Relaxed structures: La4SnAsS2

One point defect at a time was put into La4SnAsS2: La vacancy (next to 1 As, 3 S and 2 Sn); H interstitial. The perfect cell has 32 atoms. Its lattice was held, and the atoms relaxed.

La4SnAsS2 (P2/m), relaxed in r2SCAN:
{"group": "P2/m", "cell": {"a": 7.495, "b": 4.377, "c": 7.589, "beta": 109.74}, "sites": [["As", "1f", 0, 0.5, 0.5], ["La", "2m", 0.2538, 0, 0.7456], ["La", "2n", 0.2603, 0.5, 0.2595], ["S", "1e", 0.5, 0.5, 0], ["S", "1g", 0.5, 0, 0.5], ["Sn", "1a", 0, 0, 0]]}

La4SnAsS2 (P2/m), relaxed in PBEsol:
{"group": "P2/m", "cell": {"a": 7.372, "b": 4.29, "c": 7.487, "beta": 109.67}, "sites": [["As", "1f", 0, 0.5, 0.5], ["La", "2m", 0.258, 0, 0.7455], ["La", "2n", 0.2652, 0.5, 0.2632], ["S", "1e", 0.5, 0.5, 0], ["S", "1g", 0.5, 0, 0.5], ["Sn", "1a", 0, 0, 0]]}

La4SnAsS2 (P2/m), relaxed in r2SCAN+SOC:
{"group": "P2/m", "cell": {"a": 7.495, "b": 4.375, "c": 7.586, "beta": 109.73}, "sites": [["As", "1f", 0, 0.5, 0.5], ["La", "2m", 0.2539, 0, 0.7456], ["La", "2n", 0.2603, 0.5, 0.2595], ["S", "1e", 0.5, 0.5, 0], ["S", "1g", 0.5, 0, 0.5], ["Sn", "1a", 0, 0, 0]]}

A neutral La vacancy (next to 1 As, 3 S and 2 Sn) in La4SnAsS2 (P2/m), 32-atom cell, relaxed in r2SCAN:
31
Lattice="0 -8.7536 0 4.9349 4.3768 7.1407 -10.0554 0 7.1466" pbc="T T T"
La -2.55 -8.726 1.814
La -2.55 -4.405 1.814
As -1.371 -6.565 3.582
As -1.295 -2.188 3.554
S 2.537 -4.326 3.692
S 2.537 -0.051 3.692
La -0.022 -4.422 5.241
La -0.022 0.045 5.241
La -3.868 -6.565 5.266
La -3.863 -2.188 5.27
La 3.662 -2.188 5.305
La 3.667 2.188 5.322
S -6.196 -6.565 7.011
Sn -2.578 -4.371 7.134
S -6.322 -2.188 7.132
S 1.167 -2.188 7.123
Sn -2.578 -0.006 7.134
S 1.188 2.188 7.108
Sn -9.95 -8.625 7.287
Sn -9.95 -4.505 7.287
La -5.196 -4.418 8.939
La -5.196 0.041 8.939
La -8.734 -2.188 9.045
La -1.296 -2.188 8.966
La -1.299 2.188 8.976
S -0.117 -4.391 10.684
As -3.861 -2.188 10.673
S -0.117 0.014 10.684
As -3.866 2.188 10.711
La -2.574 -4.355 12.472
La -2.574 -0.022 12.472

A neutral La vacancy (next to 1 As, 3 S and 2 Sn) in La4SnAsS2 (P2/m), 32-atom cell, relaxed in PBEsol:
31
Lattice="0 -8.5804 0 4.854 4.2902 7.0485 -9.8894 0 7.0536" pbc="T T T"
Sn 0.24 -8.095 0.359
Sn 0.24 -4.775 0.359
As -1.33 -6.435 3.487
As -1.283 -2.145 3.463
S 2.504 -4.288 3.658
S 2.504 -0.002 3.658
La -3.826 -6.435 5.138
La -3.845 -2.145 5.145
La -7.35 -8.562 5.245
La -7.35 -4.309 5.245
La -0.006 -4.329 5.151
La 3.564 -2.145 5.192
La -0.006 0.039 5.151
La 3.636 2.145 5.306
S -6.086 -6.435 6.91
Sn -2.549 -4.286 7.026
S -6.246 -2.145 7.025
S 1.126 -2.145 6.993
Sn -2.549 -0.005 7.026
S 1.186 2.145 6.994
La -5.155 -4.331 8.809
La 2.274 -4.273 8.819
La -5.155 0.041 8.809
La 2.274 -0.018 8.819
La -8.586 -2.145 8.91
La -1.259 -2.145 8.867
La -1.26 2.145 8.873
S -0.129 -4.295 10.532
As -3.818 -2.145 10.522
S -0.129 0.004 10.532
As -3.822 2.145 10.594

A neutral La vacancy (next to 1 As, 3 S and 2 Sn) in La4SnAsS2 (P2/m), 32-atom cell, relaxed in r2SCAN+SOC:
31
Lattice="0 -8.7506 0 4.9352 4.3753 7.1395 -10.054 0 7.144" pbc="T T T"
La -2.55 -8.723 1.813
La -2.55 -4.403 1.813
As -1.369 -6.563 3.579
As -1.295 -2.188 3.552
S 2.537 -4.323 3.69
S 2.537 -0.052 3.69
La -0.021 -4.42 5.24
La -0.021 0.045 5.24
La -3.866 -6.563 5.263
La -3.862 -2.188 5.268
La 3.663 -2.188 5.305
La 3.665 2.188 5.319
S -6.194 -6.563 7.009
Sn -2.577 -4.369 7.133
S -6.321 -2.188 7.131
S 1.167 -2.188 7.121
Sn -2.577 -0.006 7.133
S 1.188 2.188 7.106
Sn -9.951 -8.626 7.283
Sn -9.951 -4.5 7.283
La -5.194 -4.416 8.937
La -5.194 0.041 8.937
La -8.732 -2.188 9.043
La -1.295 -2.188 8.966
La -1.298 2.188 8.975
S -0.115 -4.389 10.682
As -3.86 -2.188 10.672
S -0.115 0.014 10.682
As -3.864 2.188 10.709
La -2.572 -4.354 12.469
La -2.572 -0.022 12.469

A neutral H interstitial in La4SnAsS2 (P2/m), 32-atom cell, relaxed in r2SCAN:
33
Lattice="0 -8.7536 0 4.9349 4.3768 7.1407 -10.0554 0 7.1466" pbc="T T T"
La -2.498 -8.688 1.775
La -2.498 -4.309 1.775
As -1.212 -6.499 3.526
S 2.417 -4.201 3.617
As -1.269 -2.122 3.555
S 2.417 -0.043 3.617
La -3.787 -6.499 5.235
La -7.444 -8.678 5.292
La -7.444 -4.319 5.292
La -0.006 -4.305 5.319
La -3.832 -2.122 5.285
La -0.006 0.06 5.319
S -6.252 -6.499 6.958
Sn -9.998 -8.691 7.112
Sn -9.998 -4.307 7.112
Sn -2.569 -4.319 7.146
S 1.207 -2.122 7.129
Sn -2.569 0.074 7.146
S 1.247 2.255 7.09
S -6.271 -2.122 7.151
La -8.631 -6.499 8.998
La -5.148 -4.426 8.991
La -8.741 -2.122 8.972
La -1.264 -2.122 8.975
La -5.148 0.182 8.991
La -1.2 2.255 8.956
H -6.303 -6.499 9.785
S -0.033 -4.305 10.668
As -3.834 -2.122 10.672
S -0.033 0.061 10.668
As -3.648 2.255 10.733
La -6.339 2.255 12.283
La -6.364 -2.122 12.425

A neutral H interstitial in La4SnAsS2 (P2/m), 32-atom cell, relaxed in PBEsol:
33
Lattice="0 -8.5804 0 4.854 4.2902 7.0485 -9.8894 0 7.0536" pbc="T T T"
As -1.195 -6.37 3.479
As -1.242 -2.08 3.508
S 2.382 -4.133 3.559
S 2.382 -0.027 3.559
La -3.753 -6.37 5.141
La -7.288 -8.509 5.222
La -7.288 -4.232 5.222
La 0.022 -4.222 5.249
La -3.792 -2.08 5.183
La 0.022 0.061 5.249
S -6.15 -6.37 6.899
Sn -9.836 -8.518 7.017
Sn -9.836 -4.223 7.017
S 1.188 -2.08 7.028
S 1.227 2.21 6.995
Sn -2.526 -4.232 7.055
S -6.167 -2.08 7.058
Sn -2.526 0.071 7.055
La 2.362 -4.226 8.802
La 2.362 0.066 8.802
La -8.475 -6.37 8.902
La -5.087 -4.325 8.871
La -8.575 -2.08 8.879
La -1.205 -2.08 8.888
La -5.087 0.164 8.871
La -1.151 2.21 8.87
H -6.181 -6.37 9.672
S -0.034 -4.221 10.533
As -3.768 -2.08 10.535
S -0.034 0.061 10.533
As -3.604 2.21 10.589
La -6.264 2.21 12.109
La -6.289 -2.08 12.238

A neutral H interstitial in La4SnAsS2 (P2/m), 32-atom cell, relaxed in r2SCAN+SOC:
33
Lattice="0 -8.7506 0 4.9352 4.3753 7.1395 -10.054 0 7.144" pbc="T T T"
La -2.498 -8.686 1.775
La -2.498 -4.308 1.775
As -1.212 -6.497 3.525
S 2.417 -4.2 3.617
As -1.269 -2.121 3.554
S 2.417 -0.043 3.617
La -3.787 -6.497 5.232
La -7.442 -8.675 5.291
La -7.442 -4.318 5.291
La -0.005 -4.303 5.318
La -3.831 -2.121 5.283
La -0.005 0.06 5.318
S -6.25 -6.497 6.955
Sn -9.997 -8.688 7.109
Sn -9.997 -4.306 7.109
Sn -2.568 -4.317 7.144
S -6.27 -2.121 7.148
S 1.207 -2.121 7.128
Sn -2.568 0.075 7.144
S 1.248 2.254 7.089
La -8.629 -6.497 8.996
La -5.147 -4.425 8.988
La -8.739 -2.121 8.97
La -1.263 -2.121 8.973
La -5.147 0.182 8.988
La -1.199 2.254 8.954
H -6.302 -6.497 9.781
S -0.033 -4.304 10.665
As -3.833 -2.121 10.669
S -0.033 0.061 10.665
As -3.647 2.254 10.731
La -6.338 2.254 12.279
La -6.363 -2.121 12.422
